Relaxed structures: RbKHgO2

A uniaxial stress strained RbKHgO2 along [001]. Positive strain is tensile. The atoms and the rest of the lattice relaxed, so that the only stress is the imposed one.

RbKHgO2 (I4mm), relaxed in PBE (VASP) (doubtful):
{"group": "I4mm", "cell": {"a": 4.131, "c": 14.284}, "sites": [["Hg", "2a", 0, 0, 0.9998], ["K", "2a", 0, 0, 0.6682], ["O", "2a", 0, 0, 0.1399], ["O", "2a", 0, 0, 0.8596], ["Rb", "2a", 0, 0, 0.3326]]}

RbKHgO2 (I4mm), -2.4% uniaxial strain along [001], relaxed in PBE (VASP):
{"group": "I4mm", "cell": {"a": 4.171, "c": 13.941}, "sites": [["Hg", "2a", 0, 0, 0.9993], ["K", "2a", 0, 0, 0.6678], ["O", "2a", 0, 0, 0.1422], ["O", "2a", 0, 0, 0.8562], ["Rb", "2a", 0, 0, 0.3346]]}

RbKHgO2 (I4mm), -1.2% uniaxial strain along [001], relaxed in PBE (VASP):
{"group": "I4mm", "cell": {"a": 4.15, "c": 14.113}, "sites": [["Hg", "2a", 0, 0, 0.9995], ["K", "2a", 0, 0, 0.6682], ["O", "2a", 0, 0, 0.141], ["O", "2a", 0, 0, 0.8578], ["Rb", "2a", 0, 0, 0.3335]]}

RbKHgO2 (I4mm), +1.2% uniaxial strain along [001], relaxed in PBE (VASP):
{"group": "I4mm", "cell": {"a": 4.111, "c": 14.456}, "sites": [["Hg", "2a", 0, 0, 0.0001], ["K", "2a", 0, 0, 0.6677], ["O", "2a", 0, 0, 0.1389], ["O", "2a", 0, 0, 0.8614], ["Rb", "2a", 0, 0, 0.3319]]}

RbKHgO2 (I4mm), +2.4% uniaxial strain along [001], relaxed in PBE (VASP) (doubtful):
{"group": "I4mm", "cell": {"a": 4.092, "c": 14.627}, "sites": [["Hg", "2a", 0, 0, 0.0005], ["K", "2a", 0, 0, 0.6668], ["O", "2a", 0, 0, 0.138], ["O", "2a", 0, 0, 0.8633], ["Rb", "2a", 0, 0, 0.3314]]}

RbKHgO2 (I4mm), +2.4% uniaxial strain along [001], other dimensions held, relaxed in PBE (VASP):
{"group": "I4mm", "cell": {"a": 4.131, "c": 14.627}, "sites": [["Hg", "2a", 0, 0, 0.0004], ["K", "2a", 0, 0, 0.667], ["O", "2a", 0, 0, 0.1379], ["O", "2a", 0, 0, 0.863], ["Rb", "2a", 0, 0, 0.3318]]}
